Relaxed structures: Pd4CuIn

In Pd4CuIn, every In atom was replaced by Ga, Ag or Au. Each began in the structure of Pd4CuIn, and the atoms and the lattice relaxed within its symmetry.

Pd4CuIn (C2/m), relaxed in PBEsol (GPAW):
{"group": "C2/m", "cell": {"a": 8.796, "b": 3.825, "c": 5.591, "beta": 108.65}, "sites": [["Cu", "2a", 0, 0, 0], ["In", "2c", 0, 0, 0.5], ["Pd", "4i", 0.1609, 0.5, 0.3234], ["Pd", "4i", 0.1683, 0.5, 0.839]]}

Pd4CuIn (C2/m), relaxed in BEEF-vdW (VASP):
{"group": "C2/m", "cell": {"a": 9.056, "b": 3.883, "c": 5.778, "beta": 108.67}, "sites": [["Cu", "2a", 0, 0, 0], ["In", "2c", 0, 0, 0.5], ["Pd", "4i", 0.1607, 0.5, 0.3236], ["Pd", "4i", 0.1667, 0.5, 0.8384]]}

Pd4CuGa (C2/m), relaxed in PBEsol (GPAW):
{"group": "C2/m", "cell": {"a": 10.565, "b": 2.875, "c": 5.71, "beta": 105.71}, "sites": [["Cu", "2a", 0, 0, 0], ["Ga", "2c", 0, 0, 0.5], ["Pd", "4i", 0.1552, 0.5, 0.3295], ["Pd", "4i", 0.1563, 0.5, 0.8264]]}

Pd4CuGa (C2/m), relaxed in BEEF-vdW (VASP):
{"group": "C2/m", "cell": {"a": 10.663, "b": 2.97, "c": 5.896, "beta": 106.07}, "sites": [["Cu", "2a", 0, 0, 0], ["Ga", "2c", 0, 0, 0.5], ["Pd", "4i", 0.1533, 0.5, 0.3304], ["Pd", "4i", 0.1554, 0.5, 0.8243]]}

Pd4CuAg (C2/m), relaxed in PBEsol (GPAW):
{"group": "C2/m", "cell": {"a": 8.632, "b": 3.906, "c": 5.438, "beta": 108.78}, "sites": [["Ag", "2c", 0, 0, 0.5], ["Cu", "2a", 0, 0, 0], ["Pd", "4i", 0.162, 0.5, 0.325], ["Pd", "4i", 0.1695, 0.5, 0.8378]]}

Pd4CuAg (C2/m), relaxed in BEEF-vdW (VASP):
{"group": "C2/m", "cell": {"a": 8.866, "b": 4.009, "c": 5.601, "beta": 108.75}, "sites": [["Ag", "2c", 0, 0, 0.5], ["Cu", "2a", 0, 0, 0], ["Pd", "4i", 0.1616, 0.5, 0.3241], ["Pd", "4i", 0.1695, 0.5, 0.8381]]}

Pd4CuAu (C2/m), relaxed in PBEsol (GPAW):
{"group": "C2/m", "cell": {"a": 8.68, "b": 3.909, "c": 5.457, "beta": 109.06}, "sites": [["Au", "2c", 0, 0, 0.5], ["Cu", "2a", 0, 0, 0], ["Pd", "4i", 0.1617, 0.5, 0.3238], ["Pd", "4i", 0.1706, 0.5, 0.8384]]}

Pd4CuAu (C2/m), relaxed in BEEF-vdW (VASP):
{"group": "C2/m", "cell": {"a": 8.909, "b": 4.001, "c": 5.609, "beta": 109.14}, "sites": [["Au", "2c", 0, 0, 0.5], ["Cu", "2a", 0, 0, 0], ["Pd", "4i", 0.1616, 0.5, 0.324], ["Pd", "4i", 0.1698, 0.5, 0.8383]]}

Pd4CuAg (C2/m), held on the lattice of Pd4CuIn, relaxed in r2SCAN (VASP):
{"group": "C2/m", "cell": {"a": 8.896, "b": 3.829, "c": 5.656, "beta": 108.68}, "sites": [["Ag", "2c", 0, 0, 0.5], ["Cu", "2a", 0, 0, 0], ["Pd", "4i", 0.1624, 0.5, 0.3227], ["Pd", "4i", 0.1669, 0.5, 0.8398]]}

Pd4CuAg (C2/m), held on the lattice of Pd4CuIn, relaxed in PBEsol (GPAW):
{"group": "C2/m", "cell": {"a": 8.796, "b": 3.825, "c": 5.591, "beta": 108.65}, "sites": [["Ag", "2c", 0, 0, 0.5], ["Cu", "2a", 0, 0, 0], ["Pd", "4i", 0.163, 0.5, 0.3243], ["Pd", "4i", 0.1677, 0.5, 0.8391]]}

Pd4CuAg (C2/m), held on the lattice of Pd4CuIn, relaxed in BEEF-vdW (VASP):
{"group": "C2/m", "cell": {"a": 9.057, "b": 3.883, "c": 5.779, "beta": 108.67}, "sites": [["Ag", "2c", 0, 0, 0.5], ["Cu", "2a", 0, 0, 0], ["Pd", "4i", 0.1629, 0.5, 0.3231], ["Pd", "4i", 0.1669, 0.5, 0.8399]]}
